Crystal record: Li2CaV2O7 (Cmcm)

The starting structure is that of Li2CaTa2O7 (Cmcm), with Ta replaced by V.

Method
VASP relaxed the atoms and the lattice in PBE+U, with PBE PAW potentials (Li_sv, O, Ca_pv, V_pv), a 520 eV cutoff, Gaussian smearing of 0.05 eV, U = 3.25 eV on V d and 5×5×4 k-points along the computed cell's own vectors. r2SCAN was run once at that geometry, with no U, from the same starting spins. The spins are collinear and spin–orbit coupling is left out, so no moment has an orbital part. An atom's moment is the part within a sphere round it, so the atoms' moments needn't add up to the cell's.

Computing times, on virtual CPUs of a shared server
Method | k-points | Work | Runs | Total CPU time
PBE+U (VASP) | 5×5×4 | 1 cell of 24 atoms, relaxed | 4 | 2.9 h
r2SCAN (VASP) | 5×5×4 | 1 cell of 24 atoms, fixed geometry | 1 | 2.1 h
A total includes any relaxation, mostly from another method's geometry, and further runs for band edges, spin states, other properties or references, whose cells and meshes can differ.

A machine-learned potential finds that the relaxed structure, once disturbed, distorts and gains about 24 meV per atom or more. The PBE+U formation energy is against the pure elements, each relaxed by the same method but with no U on V. It includes the fitted corrections of Wang et al. (2021) that the Materials Project uses: −0.687 eV for each O and −1.700 eV for each V. In a test on known compounds, such values lay typically 0.05 eV per atom from measured enthalpies, and over 0.18 in one case of ten. It doesn't show whether the crystal is stable against other compounds.

Structure
The crystal is orthorhombic, Cmcm (No. 63), with a = 17.579 Å, b = 5.335 Å, c = 5.341 Å. These and the sites are of the conventional cell, and the computed one has 24 atoms.

Element | Site | Position | Spin moment in PBE+U (μB) | Spin moment in r2SCAN (μB)
Li | 8e | 0.2667, 0, 0 | 0.00 | 0.00
O | 4c | 0, 0.6883, 1/4 | 0.00 | 0.00
O | 8g | 0.2886, 0.2991, 1/4 | 0.00 | 0.00
O | 8e | 0.3824, 0, 0 | 0.00 | 0.00
O | 8e | 0.0892, 0, 0 | 0.00 | 0.00
Ca | 4c | 0, 0.2511, 1/4 | 0.00 | 0.00
V | 8g | 0.3880, 0.2540, 1/4 | 0.00 | 0.00

Results
Property | Method and value
Net spin moment of the 24-atom cell | PBE+U gives 0.00 μB, r2SCAN gives 0.00 μB
Formation energy | PBE+U gives −2.571 eV/atom
Volume | PBE+U gives 10.44 Å³ per atom

In PBE+U the state given has no atom with a moment of 0.1 μB or more, and a gap at the computed k-points. Its spins started with sizes of 3 μB on V. The crystal was first relaxed from a start with parallel spins, and two other patterns of signs were then tried at that geometry. Both ended with much the same moments as the first. An order that wasn't tried may lie lower. The relaxation kept the symmetry of the atoms and their starting spins. Any distortions of under 0.02 Å were then averaged out.